Relaxed structures: HfCuPb

Biaxial strain was applied to HfCuPb in the (100) plane. Positive strain is tensile. The atoms and the rest of the lattice relaxed, so that the only stress is the imposed one.

HfCuPb (Pnma), -2% biaxial strain in the (100) plane, relaxed in r2SCAN (VASP):
{"group": "Pnma", "cell": {"a": 7.004, "b": 3.92, "c": 8.284}, "sites": [["Cu", "4c", 0.2194, 0.25, 0.3924], ["Hf", "4c", 0.0023, 0.75, 0.1613], ["Pb", "4c", 0.1737, 0.75, 0.5937]]}

HfCuPb (Pnma), -2% biaxial strain in the (100) plane, relaxed in PBEsol (VASP):
{"group": "Pnma", "cell": {"a": 6.968, "b": 3.894, "c": 8.213}, "sites": [["Cu", "4c", 0.2214, 0.25, 0.3904], ["Hf", "4c", 0.0043, 0.75, 0.1616], ["Pb", "4c", 0.1715, 0.75, 0.5915]]}

HfCuPb (Pnma), -1% biaxial strain in the (100) plane, relaxed in r2SCAN (VASP):
{"group": "Pnma", "cell": {"a": 6.933, "b": 3.96, "c": 8.368}, "sites": [["Cu", "4c", 0.2226, 0.25, 0.3949], ["Hf", "4c", 0.0013, 0.75, 0.1614], ["Pb", "4c", 0.1739, 0.75, 0.5953]]}

HfCuPb (Pnma), -1% biaxial strain in the (100) plane, relaxed in PBEsol (VASP):
{"group": "Pnma", "cell": {"a": 6.895, "b": 3.934, "c": 8.296}, "sites": [["Cu", "4c", 0.2241, 0.25, 0.3924], ["Hf", "4c", 0.0034, 0.75, 0.1625], ["Pb", "4c", 0.1722, 0.75, 0.5924]]}

HfCuPb (Pnma), +1% biaxial strain in the (100) plane, relaxed in r2SCAN (VASP):
{"group": "Pnma", "cell": {"a": 6.809, "b": 4.04, "c": 8.537}, "sites": [["Cu", "4c", 0.2274, 0.25, 0.3992], ["Hf", "4c", 0.0009, 0.25, 0.8392], ["Pb", "4c", 0.1745, 0.75, 0.5985]]}

HfCuPb (Pnma), +1% biaxial strain in the (100) plane, relaxed in PBEsol (VASP):
{"group": "Pnma", "cell": {"a": 6.766, "b": 4.014, "c": 8.464}, "sites": [["Cu", "4c", 0.2293, 0.25, 0.3965], ["Hf", "4c", 0.0015, 0.75, 0.1632], ["Pb", "4c", 0.1732, 0.75, 0.5949]]}

HfCuPb (Pnma), +2% biaxial strain in the (100) plane, relaxed in r2SCAN (VASP):
{"group": "Pnma", "cell": {"a": 6.754, "b": 4.08, "c": 8.622}, "sites": [["Cu", "4c", 0.2299, 0.25, 0.4008], ["Hf", "4c", 0.002, 0.25, 0.8398], ["Pb", "4c", 0.1749, 0.75, 0.5999]]}

HfCuPb (Pnma), +2% biaxial strain in the (100) plane, relaxed in PBEsol (VASP):
{"group": "Pnma", "cell": {"a": 6.709, "b": 4.053, "c": 8.548}, "sites": [["Cu", "4c", 0.2319, 0.25, 0.3983], ["Hf", "4c", 0.0005, 0.75, 0.1632], ["Pb", "4c", 0.1736, 0.75, 0.5962]]}

HfCuPb (Pnma), +2% biaxial strain in the (100) plane, other dimensions held, relaxed in r2SCAN (VASP):
{"group": "Pnma", "cell": {"a": 6.867, "b": 4.08, "c": 8.622}, "sites": [["Cu", "4c", 0.2287, 0.25, 0.4012], ["Hf", "4c", 0.0023, 0.25, 0.8419], ["Pb", "4c", 0.1744, 0.75, 0.6009]]}

HfCuPb (Pnma), +2% biaxial strain in the (100) plane, other dimensions held, relaxed in PBEsol (VASP):
{"group": "Pnma", "cell": {"a": 6.827, "b": 4.053, "c": 8.548}, "sites": [["Cu", "4c", 0.2314, 0.25, 0.3988], ["Hf", "4c", 0.0004, 0.75, 0.1605], ["Pb", "4c", 0.1724, 0.75, 0.5974]]}
